Relaxed structures: GaAl2N3

Shear strain was applied to GaAl2N3 between [010] and [100]. The strain is the decrease of the right angle between them, in hundredths of a radian. Indices refer to the conventional cell of the ordered crystal (Cmc21). On the hexagonal axes of the simpler crystal in which Al and Ga aren't told apart, [010] is of the type <10-10> and [100] is of the type <11-20>. Only the atoms relaxed in the strained cells.

GaAl2N3 (Cmc21), +1.5% shear strain between [010] and [100], relaxed in PBEsol (VASP):
{"group": "P2_1", "cell": {"a": 5.392, "b": 5.062, "c": 5.426, "beta": 119.34}, "sites": [["Al", "2a", 0.335, 0.9998, 0.0017], ["Al", "2a", 0.3358, 0.4998, 0.3338], ["Ga", "2a", 0.0006, 0.4992, 0.6691], ["N", "2a", 0.0017, 0.1125, 0.6749], ["N", "2a", 0.3394, 0.6244, 0.0071], ["N", "2a", 0.3428, 0.1243, 0.3341]]}

GaAl2N3 (Cmc21), +3% shear strain between [010] and [100], relaxed in PBEsol (VASP):
{"group": "P2_1", "cell": {"a": 5.357, "b": 5.062, "c": 5.427, "beta": 118.7}, "sites": [["Al", "2a", 0.3345, 0.9998, 0.0016], ["Al", "2a", 0.3363, 0.4998, 0.3341], ["Ga", "2a", 0.0013, 0.4992, 0.6694], ["N", "2a", 0.0035, 0.1124, 0.6757], ["N", "2a", 0.3377, 0.6244, 0.0064], ["N", "2a", 0.3445, 0.1243, 0.3348]]}

GaAl2N3 (Cmc21), +4.5% shear strain between [010] and [100], relaxed in PBEsol (VASP):
{"group": "P2_1", "cell": {"a": 5.322, "b": 5.062, "c": 5.427, "beta": 118.04}, "sites": [["Al", "2a", 0.3341, 0.9998, 0.0015], ["Al", "2a", 0.3367, 0.4998, 0.3344], ["Ga", "2a", 0.0019, 0.4991, 0.6698], ["N", "2a", 0.0052, 0.1124, 0.6764], ["N", "2a", 0.336, 0.6245, 0.0057], ["N", "2a", 0.3462, 0.1242, 0.3356]]}
